Relaxed structures: Cd3Zn4O7

One point defect at a time was put into Cd3Zn4O7: Zn vacancy (site 3 of 4); Zn-on-Cd antisite (site 1 of 3); Cd vacancy (site 2 of 3). The perfect cell has 42 atoms. Its lattice was held, and the atoms relaxed.

Cd3Zn4O7 (R3m), relaxed in PBEsol:
{"group": "R3m", "cell": {"a": 3.33, "c": 58.9}, "sites": [["Cd", "3a", 0, 0, 0.4303], ["Cd", "3a", 0, 0, 0.5704], ["Cd", "3a", 0, 0, 0.7105], ["O", "3a", 0, 0, 0.1134], ["O", "3a", 0, 0, 0.2535], ["O", "3a", 0, 0, 0.3937], ["O", "3a", 0, 0, 0.5333], ["O", "3a", 0, 0, 0.6735], ["O", "3a", 0, 0, 0.8231], ["O", "3a", 0, 0, 0.9633], ["Zn", "3a", 0, 0, 0.1462], ["Zn", "3a", 0, 0, 0.2863], ["Zn", "3a", 0, 0, 0.8564], ["Zn", "3a", 0, 0, 0.9965]]}

A neutral Zn vacancy (site 3 of 4) in Cd3Zn4O7 (R3m), 42-atom cell, spin-polarized, relaxed in r2SCAN:
41
Lattice="5.0057 -2.8901 0 5.0057 2.8901 0 1.6686 0.9634 19.6849" pbc="T T T"
Zn 3.338 0.001 0.21
Zn 6.674 -0.001 0.218
Zn 10.01 0 0.218
O 3.338 0 2.152
O 6.674 0 2.162
O 5.005 2.89 2.162
Zn 1.672 0.961 2.784
Zn 5.002 0.961 2.784
Zn 8.343 0.968 2.784
O 1.678 0.958 4.703
O 4.997 0.958 4.704
O 8.343 0.975 4.703
Cd 4.989 -0.954 5.701
Cd 3.337 1.908 5.701
Cd 6.691 1.937 5.702
O 5.494 -1.244 7.743
O 8.344 -0.4 7.743
O 6.19 1.647 7.745
Zn 6.676 0 8.554
Zn 5.007 2.891 8.554
O 6.675 0 10.49
O 5.006 2.89 10.49
O 3.337 0 10.617
Zn 1.695 0.948 11.054
Zn 4.979 0.948 11.053
Zn 8.343 0.994 11.054
O 6.658 -1.917 13
O 8.343 0.945 13
O 5.022 0.973 13
Cd 4.991 -0.955 13.957
Cd 3.337 1.91 13.957
Cd 6.688 1.935 13.957
O 5.002 -0.962 16.118
O 3.336 1.923 16.118
O 6.675 1.927 16.118
Cd 3.335 -0.001 17.102
Cd 6.673 -0.001 17.093
Cd 10.01 0 17.093
O 3.336 -0.001 19.283
O 6.675 -0.001 19.278
O 10.011 0.001 19.278

A neutral Zn vacancy (site 3 of 4) in Cd3Zn4O7 (R3m), 42-atom cell, spin-polarized, relaxed in PBEsol:
41
Lattice="4.9945 -2.8836 0 4.9945 2.8836 0 1.6647 0.9613 19.6333" pbc="T T T"
Zn 3.331 0.001 0.203
Zn 6.659 -0.002 0.209
Zn 9.987 0 0.209
O 3.331 0 2.147
O 6.659 -0.001 2.156
O 4.994 2.884 2.156
Zn 1.668 0.959 2.774
Zn 4.992 0.96 2.774
Zn 8.324 0.965 2.774
O 1.673 0.957 4.695
O 4.988 0.957 4.695
O 8.324 0.97 4.695
Cd 4.978 -0.951 5.692
Cd 3.33 1.902 5.693
Cd 6.677 1.933 5.694
O 5.415 -1.203 7.737
O 8.325 -0.475 7.737
O 6.241 1.681 7.739
Zn 6.66 0 8.519
Zn 9.989 0.001 8.519
O 6.659 0 10.462
O 4.994 2.884 10.462
O 3.329 0 10.59
Zn 1.697 0.942 11.019
Zn 4.962 0.943 11.018
Zn 8.323 0.999 11.019
O 6.638 -1.91 12.971
O 8.324 0.937 12.971
O 5.015 0.973 12.97
Cd 4.975 -0.95 13.922
Cd 3.329 1.901 13.922
Cd 6.677 1.933 13.922
O 4.991 -0.959 16.074
O 3.33 1.918 16.074
O 6.662 1.924 16.074
Cd 6.659 -0.001 17.045
Cd 4.994 2.884 17.045
Cd 3.329 -0.001 17.057
O 3.328 -0.001 19.231
O 6.66 -0.001 19.223
O 9.989 0.001 19.223

A neutral Zn-on-Cd antisite (site 1 of 3) in Cd3Zn4O7 (R3m), 42-atom cell, relaxed in r2SCAN:
42
Lattice="5.0057 -2.8901 0 5.0057 2.8901 0 1.6686 0.9634 19.6849" pbc="T T T"
Zn 3.313 -0.014 0.143
Zn 6.674 0.027 0.143
Zn 5.029 2.876 0.143
O 3.324 -0.008 2.11
O 6.674 0.015 2.11
O 5.019 2.882 2.11
Zn 6.674 -1.916 2.737
Zn 4.997 0.958 2.737
Zn 8.352 0.958 2.737
O 6.674 -1.921 4.684
O 5.001 0.961 4.684
O 8.347 0.96 4.684
Cd 5.005 -0.963 5.673
Cd 3.337 1.926 5.673
Cd 6.675 1.927 5.658
O 5.005 -0.963 7.881
O 3.337 1.926 7.881
O 6.675 1.927 7.872
Zn 3.336 -0.001 8.512
Zn 6.675 0.002 8.506
Zn 5.008 2.889 8.506
O 3.337 0 10.48
O 6.675 0.001 10.472
O 5.007 2.89 10.472
Zn 6.672 -1.924 11.102
Zn 5.009 0.965 11.102
Zn 8.344 0.96 11.102
O 6.662 -1.919 13.049
O 8.343 0.948 13.049
O 5.019 0.971 13.049
Cd 4.994 -0.956 14.032
Cd 3.337 1.912 14.032
Cd 6.687 1.934 14.031
O 4.879 -0.89 16.223
O 3.337 1.78 16.223
O 6.801 2 16.223
Zn 3.337 0 17.045
Cd 6.674 0 17.078
Cd 5.005 2.89 17.078
O 3.337 0 19.064
O 6.674 0 19.266
O 5.005 2.89 19.266

A neutral Zn-on-Cd antisite (site 1 of 3) in Cd3Zn4O7 (R3m), 42-atom cell, relaxed in PBEsol:
42
Lattice="4.9945 -2.8836 0 4.9945 2.8836 0 1.6647 0.9613 19.6333" pbc="T T T"
Zn 3.306 -0.014 0.138
Zn 6.659 0.027 0.138
Zn 5.018 2.87 0.138
O 3.317 -0.007 2.105
O 6.659 0.015 2.105
O 5.007 2.876 2.105
Zn 6.659 -1.912 2.729
Zn 4.986 0.956 2.729
Zn 8.333 0.956 2.729
O 6.659 -1.917 4.674
O 4.991 0.959 4.674
O 8.329 0.959 4.674
Cd 6.66 1.923 5.646
Cd 4.994 -0.961 5.66
Cd 3.33 1.922 5.66
O 4.993 -0.961 7.86
O 3.329 1.921 7.86
O 6.66 1.923 7.852
Zn 3.328 -0.001 8.484
Zn 6.659 0.002 8.478
Zn 4.996 2.883 8.478
O 6.659 0.001 10.446
O 4.995 2.883 10.446
O 3.329 0 10.455
Zn 6.656 -1.92 11.073
Zn 4.997 0.963 11.073
Zn 8.324 0.957 11.073
O 6.646 -1.914 13.018
O 8.324 0.946 13.018
O 5.008 0.969 13.018
Cd 4.982 -0.954 14.001
Cd 3.33 1.908 14
Cd 6.672 1.93 14
O 4.869 -0.889 16.179
O 3.33 1.777 16.179
O 6.785 1.995 16.178
Zn 3.33 0 17.004
Cd 6.659 0 17.03
Cd 4.995 2.884 17.03
O 3.33 0 19.014
O 6.659 0 19.211
O 4.994 2.884 19.211

A neutral Cd vacancy (site 2 of 3) in Cd3Zn4O7 (R3m), 42-atom cell, spin-polarized, relaxed in r2SCAN:
41
Lattice="5.0057 -2.8901 0 5.0057 2.8901 0 1.6686 0.9634 19.6849" pbc="T T T"
Zn 3.336 -0.004 0.207
Zn 6.677 0.001 0.207
Zn 10.007 0.001 0.207
O 3.336 -0.002 2.174
O 6.675 0 2.174
O 5.004 2.89 2.174
Zn 1.668 0.963 2.766
Zn 5.005 0.962 2.766
Zn 8.343 0.963 2.769
O 6.673 -1.926 4.711
O 5.006 0.962 4.711
O 8.344 0.964 4.714
Cd 5.007 -0.963 5.674
Cd 3.337 1.925 5.669
Cd 6.674 1.927 5.669
O 5.007 -0.963 7.879
O 3.338 1.927 7.874
O 6.675 1.927 7.874
Zn 3.336 0.001 8.478
Zn 6.677 0.001 8.478
Zn 5.007 2.888 8.478
O 3.335 0.002 10.438
O 6.678 0.002 10.438
O 5.006 2.888 10.438
Zn 6.66 -1.918 11.067
Zn 5.006 0.947 11.067
Zn 8.358 0.972 11.067
O 1.716 0.936 12.971
O 8.292 0.935 12.97
O 5.006 1.019 12.97
Cd 3.336 1.925 13.997
Cd 6.672 1.928 13.997
O 3.338 1.927 16.139
O 6.674 1.928 16.139
O 5.007 -0.962 16.163
Cd 3.365 -0.015 17.083
Cd 6.648 -0.015 17.083
Cd 10.012 0.033 17.083
O 3.33 0.003 19.299
O 6.68 0.003 19.3
O 5.005 2.882 19.299

A neutral Cd vacancy (site 2 of 3) in Cd3Zn4O7 (R3m), 42-atom cell, spin-polarized, relaxed in PBEsol:
41
Lattice="4.9945 -2.8836 0 4.9945 2.8836 0 1.6647 0.9613 19.6333" pbc="T T T"
Zn 3.331 -0.002 0.194
Zn 6.667 0.007 0.194
Zn 9.985 0.007 0.194
O 3.331 0.002 2.164
O 6.662 0.004 2.164
O 9.989 0.004 2.164
Zn 6.661 -1.919 2.756
Zn 4.996 0.964 2.756
Zn 8.326 0.965 2.761
O 6.66 -1.92 4.698
O 4.996 0.963 4.698
O 8.325 0.964 4.702
Cd 4.997 -0.958 5.663
Cd 3.331 1.924 5.661
Cd 6.659 1.925 5.662
O 4.993 -0.965 7.853
O 3.328 1.919 7.852
O 6.658 1.919 7.852
Zn 3.327 -0.003 8.462
Zn 6.658 -0.003 8.462
Zn 4.993 2.879 8.462
O 3.328 -0.005 10.415
O 6.657 -0.005 10.415
O 4.992 2.879 10.415
Zn 6.64 -1.918 11.06
Zn 4.992 0.937 11.06
Zn 8.339 0.966 11.06
O 1.709 0.929 12.954
O 8.276 0.93 12.954
O 4.992 1.01 12.954
Cd 3.327 1.917 13.93
Cd 6.657 1.917 13.93
O 8.325 -0.959 16.077
O 6.661 1.925 16.077
O 4.997 -0.956 16.165
Cd 3.345 -0.005 17.029
Cd 6.648 -0.005 17.03
Cd 9.99 0.02 17.026
O 3.322 0.009 19.242
O 6.669 0.009 19.243
O 4.996 2.878 19.24
